Relaxed structures: Ta3Au

Biaxial strain was applied to Ta3Au in the (110) plane. Positive strain is tensile. The atoms and the rest of the lattice relaxed, so that the only stress is the imposed one.

Ta3Au (Pm-3n), -3% biaxial strain in the (110) plane, relaxed in PBEsol (VASP):
{"group": "Cccm", "cell": {"a": 7.101, "b": 7.57, "c": 5.021}, "sites": [["Au", "4e", 0.25, 0.25, 0], ["Ta", "4b", 0, 0.5, 0.25], ["Ta", "8l", 0.129, 0.12, 0.5]]}

Ta3Au (Pm-3n), -1.5% biaxial strain in the (110) plane, relaxed in PBEsol (VASP):
{"group": "Cccm", "cell": {"a": 7.211, "b": 7.443, "c": 5.099}, "sites": [["Au", "4e", 0.25, 0.25, 0], ["Ta", "4b", 0, 0.5, 0.25], ["Ta", "8l", 0.1272, 0.1221, 0.5]]}

Ta3Au (Pm-3n), +1.5% biaxial strain in the (110) plane, relaxed in PBEsol (VASP):
{"group": "Cccm", "cell": {"a": 7.21, "b": 7.43, "c": 5.254}, "sites": [["Au", "4e", 0.25, 0.25, 0], ["Ta", "4b", 0, 0.5, 0.25], ["Ta", "8l", 0.1277, 0.123, 0.5]]}

Ta3Au (Pm-3n), +3% biaxial strain in the (110) plane, relaxed in PBEsol (VASP):
{"group": "Cccm", "cell": {"a": 7.107, "b": 7.54, "c": 5.332}, "sites": [["Au", "4e", 0.25, 0.25, 0], ["Ta", "4b", 0, 0.5, 0.25], ["Ta", "8l", 0.1302, 0.1214, 0.5]]}

Ta3Au (Pm-3n), +3% biaxial strain in the (110) plane, other dimensions held, relaxed in PBEsol (VASP):
{"group": "Cccm", "cell": {"a": 7.321, "b": 7.54, "c": 5.332}, "sites": [["Au", "4e", 0.25, 0.25, 0], ["Ta", "4b", 0, 0.5, 0.25], ["Ta", "8l", 0.1278, 0.123, 0.5]]}
